Cubic ZnScIrPt from first principles

This crystal was built from MgScIrPt (F-43m) by replacing Mg by Zn.

Our DFT code relaxed the cell in r2SCAN, with our DFT code's soft PAW datasets, plane waves to 500 eV, Gaussian smearing of 0.1 eV. A copy was also relaxed with the hybrid HSE06 (our DFT code).

Computing times, on virtual CPUs of a shared AMD EPYC server
Method | k-points | One run
r2SCAN (our DFT code) | 11×11×11 | 29 s on 1 CPU
SCAN+rVV10 (VASP) | 11×11×11 | not given
r2SCAN+rVV10 (our DFT code) | 11×11×11 | 22 s on 1 CPU
HSE06 (our DFT code) | 9×9×9 | 41 s on 4 CPUs
One run is the wall time to compute the 4-atom cell from scratch, at fixed geometry with those k-points, plus any analysis of its bands, orbitals and charges, which differs between methods.

The plasma energy is the unscreened one, from the bands' slopes on the Fermi surface, which was sampled on a fine grid of its own, and not on the k-mesh. It is not the plasmon's energy, which is shifted by transitions between bands. Among metals that have been measured, Drude fits to optical data mostly come within 10% of such values for simple and noble metals. They are up to about 40% lower for transition metals and their compounds, and lower still for strongly correlated ones. Spin-orbit coupling can matter with Ir and Pt: in tests on metals with 5d elements, it lowered the plasma energy by 5% typically and 17% at most. The resistivity is only the part that phonons cause in a perfect, ordered crystal, by the Boltzmann equation with harmonic phonons and no thermal expansion. In tests, half of 74 compounds measured 1.1 to 2 times r2SCAN's value, or 1.2 to 2.1 times PBEsol's, in part from their defects. A quarter measured more, carbides often several times as much, and a few about a third less than was computed. Spin-orbit coupling is left out, and can matter with Ir or Pt: in tests with Ta, W, Re, Ir and Pt, leaving it out put the resistivity 4 to 36% low. HSE06 tends to make a metal's bands too wide and its moments too large, so a GGA is often nearer to measurement.

Cubic, F-43m (No. 216), with a = 6.254 Å
Zn 4b (0, 0, 1/2)
Sc 4a (0, 0, 0)
Ir 4c (1/4, 1/4, 1/4)
Pt 4d (1/4, 1/4, 3/4)

Formation energy (eV/atom): r2SCAN gives −0.851, HSE06 gives −0.938
Volume per atom (Å³): r2SCAN gives 15.29, HSE06 gives 15.29
Resistivity from phonons at 300 K (mean over directions), in μΩ cm: r2SCAN gives 10.97
Drude plasma energy (mean over directions), in eV: r2SCAN gives 3.80

It has no band gap in r2SCAN. It has none in HSE06 either.

At 0 K, r2SCAN finds no imaginary vibration in a supercell of 256 atoms, though PBEsol in our DFT code finds almost no stiffness against one strain.